Relaxed structures: Y2AuPd3

A uniaxial stress strained Y2AuPd3 along [100]. Positive strain is tensile. The atoms and the rest of the lattice relaxed, so that the only stress is the imposed one.

Y2AuPd3 (P4mm), relaxed in r2SCAN:
{"group": "P4mm", "cell": {"a": 3.616, "c": 8.965}, "sites": [["Au", "1b", 0.5, 0.5, 0.1615], ["Pd", "1a", 0, 0, 0.3272], ["Pd", "1a", 0, 0, 0.6597], ["Pd", "1b", 0.5, 0.5, 0.8273], ["Y", "1a", 0, 0, 0.986], ["Y", "1b", 0.5, 0.5, 0.4978]]}

Y2AuPd3 (P4mm), relaxed in HISS:
{"group": "P4mm", "cell": {"a": 3.626, "c": 8.98}, "sites": [["Au", "1b", 0.5, 0.5, 0.1617], ["Pd", "1a", 0, 0, 0.3262], ["Pd", "1a", 0, 0, 0.6584], ["Pd", "1b", 0.5, 0.5, 0.8295], ["Y", "1a", 0, 0, 0.9856], ["Y", "1b", 0.5, 0.5, 0.4981]]}

Y2AuPd3 (P4mm), +0.5% uniaxial strain along [100], relaxed in r2SCAN:
{"group": "Pmm2", "cell": {"a": 3.606, "b": 3.634, "c": 8.956}, "sites": [["Au", "1d", 0.5, 0.5, 0.8386], ["Pd", "1a", 0, 0, 0.3403], ["Pd", "1a", 0, 0, 0.6729], ["Pd", "1d", 0.5, 0.5, 0.1726], ["Y", "1a", 0, 0, 0.014], ["Y", "1d", 0.5, 0.5, 0.5022]]}

Y2AuPd3 (P4mm), +0.5% uniaxial strain along [100], relaxed in PBEsol:
{"group": "Pmm2", "cell": {"a": 3.56, "b": 3.589, "c": 8.89}, "sites": [["Au", "1d", 0.5, 0.5, 0.8377], ["Pd", "1a", 0, 0, 0.3392], ["Pd", "1a", 0, 0, 0.6739], ["Pd", "1d", 0.5, 0.5, 0.1737], ["Y", "1a", 0, 0, 0.014], ["Y", "1d", 0.5, 0.5, 0.5022]]}

Y2AuPd3 (P4mm), +0.5% uniaxial strain along [100], relaxed in HSE06:
{"group": "Pmm2", "cell": {"a": 3.612, "b": 3.641, "c": 8.972}, "sites": [["Au", "1d", 0.5, 0.5, 0.8383], ["Pd", "1a", 0, 0, 0.3412], ["Pd", "1a", 0, 0, 0.6735], ["Pd", "1d", 0.5, 0.5, 0.1711], ["Y", "1a", 0, 0, 0.0147], ["Y", "1d", 0.5, 0.5, 0.5019]]}

Y2AuPd3 (P4mm), +0.5% uniaxial strain along [100], relaxed in HISS:
{"group": "Pmm2", "cell": {"a": 3.615, "b": 3.644, "c": 8.972}, "sites": [["Au", "1d", 0.5, 0.5, 0.8383], ["Pd", "1a", 0, 0, 0.3416], ["Pd", "1a", 0, 0, 0.6739], ["Pd", "1d", 0.5, 0.5, 0.1705], ["Y", "1a", 0, 0, 0.0144], ["Y", "1d", 0.5, 0.5, 0.5019]]}

Y2AuPd3 (P4mm), +1% uniaxial strain along [100], relaxed in r2SCAN:
{"group": "Pmm2", "cell": {"a": 3.596, "b": 3.652, "c": 8.947}, "sites": [["Au", "1d", 0.5, 0.5, 0.8386], ["Pd", "1a", 0, 0, 0.3404], ["Pd", "1a", 0, 0, 0.6729], ["Pd", "1d", 0.5, 0.5, 0.1726], ["Y", "1a", 0, 0, 0.014], ["Y", "1d", 0.5, 0.5, 0.5022]]}

Y2AuPd3 (P4mm), +1% uniaxial strain along [100], relaxed in PBEsol:
{"group": "Pmm2", "cell": {"a": 3.55, "b": 3.607, "c": 8.882}, "sites": [["Au", "1d", 0.5, 0.5, 0.8377], ["Pd", "1a", 0, 0, 0.3392], ["Pd", "1a", 0, 0, 0.6739], ["Pd", "1d", 0.5, 0.5, 0.1736], ["Y", "1a", 0, 0, 0.014], ["Y", "1d", 0.5, 0.5, 0.5022]]}

Y2AuPd3 (P4mm), +1% uniaxial strain along [100], relaxed in HSE06:
{"group": "Pmm2", "cell": {"a": 3.602, "b": 3.659, "c": 8.963}, "sites": [["Au", "1d", 0.5, 0.5, 0.8383], ["Pd", "1a", 0, 0, 0.3412], ["Pd", "1a", 0, 0, 0.6736], ["Pd", "1d", 0.5, 0.5, 0.171], ["Y", "1a", 0, 0, 0.0146], ["Y", "1d", 0.5, 0.5, 0.5019]]}

Y2AuPd3 (P4mm), +1% uniaxial strain along [100], relaxed in HISS:
{"group": "Pmm2", "cell": {"a": 3.604, "b": 3.662, "c": 8.964}, "sites": [["Au", "1d", 0.5, 0.5, 0.8384], ["Pd", "1a", 0, 0, 0.3416], ["Pd", "1a", 0, 0, 0.674], ["Pd", "1d", 0.5, 0.5, 0.1705], ["Y", "1a", 0, 0, 0.0143], ["Y", "1d", 0.5, 0.5, 0.5019]]}

Y2AuPd3 (P4mm), +1.5% uniaxial strain along [100], relaxed in r2SCAN:
{"group": "Pmm2", "cell": {"a": 3.586, "b": 3.67, "c": 8.938}, "sites": [["Au", "1d", 0.5, 0.5, 0.8387], ["Pd", "1a", 0, 0, 0.3404], ["Pd", "1a", 0, 0, 0.6729], ["Pd", "1d", 0.5, 0.5, 0.1725], ["Y", "1a", 0, 0, 0.014], ["Y", "1d", 0.5, 0.5, 0.5021]]}

Y2AuPd3 (P4mm), +1.5% uniaxial strain along [100], relaxed in PBEsol:
{"group": "Pmm2", "cell": {"a": 3.539, "b": 3.625, "c": 8.874}, "sites": [["Au", "1d", 0.5, 0.5, 0.8378], ["Pd", "1a", 0, 0, 0.3392], ["Pd", "1a", 0, 0, 0.674], ["Pd", "1d", 0.5, 0.5, 0.1736], ["Y", "1a", 0, 0, 0.0139], ["Y", "1d", 0.5, 0.5, 0.5021]]}

Y2AuPd3 (P4mm), +1.5% uniaxial strain along [100], relaxed in HSE06:
{"group": "Pmm2", "cell": {"a": 3.591, "b": 3.677, "c": 8.956}, "sites": [["Au", "1d", 0.5, 0.5, 0.8384], ["Pd", "1a", 0, 0, 0.3412], ["Pd", "1a", 0, 0, 0.6736], ["Pd", "1d", 0.5, 0.5, 0.171], ["Y", "1a", 0, 0, 0.0146], ["Y", "1d", 0.5, 0.5, 0.5019]]}

Y2AuPd3 (P4mm), +1.5% uniaxial strain along [100], relaxed in HISS:
{"group": "Pmm2", "cell": {"a": 3.594, "b": 3.68, "c": 8.956}, "sites": [["Au", "1d", 0.5, 0.5, 0.8384], ["Pd", "1a", 0, 0, 0.3416], ["Pd", "1a", 0, 0, 0.674], ["Pd", "1d", 0.5, 0.5, 0.1704], ["Y", "1a", 0, 0, 0.0143], ["Y", "1d", 0.5, 0.5, 0.5019]]}

Y2AuPd3 (P4mm), +1.5% uniaxial strain along [100], other dimensions held, relaxed in r2SCAN:
{"group": "Pmm2", "cell": {"a": 3.616, "b": 3.67, "c": 8.965}, "sites": [["Au", "1d", 0.5, 0.5, 0.8389], ["Pd", "1a", 0, 0, 0.3407], ["Pd", "1a", 0, 0, 0.6727], ["Pd", "1d", 0.5, 0.5, 0.1721], ["Y", "1a", 0, 0, 0.014], ["Y", "1d", 0.5, 0.5, 0.5021]]}

Y2AuPd3 (P4mm), +1.5% uniaxial strain along [100], other dimensions held, relaxed in PBEsol:
{"group": "Pmm2", "cell": {"a": 3.571, "b": 3.625, "c": 8.898}, "sites": [["Au", "1d", 0.5, 0.5, 0.838], ["Pd", "1a", 0, 0, 0.3394], ["Pd", "1a", 0, 0, 0.6739], ["Pd", "1d", 0.5, 0.5, 0.1733], ["Y", "1a", 0, 0, 0.014], ["Y", "1d", 0.5, 0.5, 0.5021]]}

Y2AuPd3 (P4mm), +1.5% uniaxial strain along [100], other dimensions held, relaxed in HSE06:
{"group": "Pmm2", "cell": {"a": 3.622, "b": 3.677, "c": 8.98}, "sites": [["Au", "1d", 0.5, 0.5, 0.8386], ["Pd", "1a", 0, 0, 0.3415], ["Pd", "1a", 0, 0, 0.6735], ["Pd", "1d", 0.5, 0.5, 0.1706], ["Y", "1a", 0, 0, 0.0146], ["Y", "1d", 0.5, 0.5, 0.5019]]}

Y2AuPd3 (P4mm), +1.5% uniaxial strain along [100], other dimensions held, relaxed in HISS:
{"group": "Pmm2", "cell": {"a": 3.626, "b": 3.68, "c": 8.979}, "sites": [["Au", "1d", 0.5, 0.5, 0.8387], ["Pd", "1a", 0, 0, 0.3418], ["Pd", "1a", 0, 0, 0.6739], ["Pd", "1d", 0.5, 0.5, 0.17], ["Y", "1a", 0, 0, 0.0143], ["Y", "1d", 0.5, 0.5, 0.5019]]}
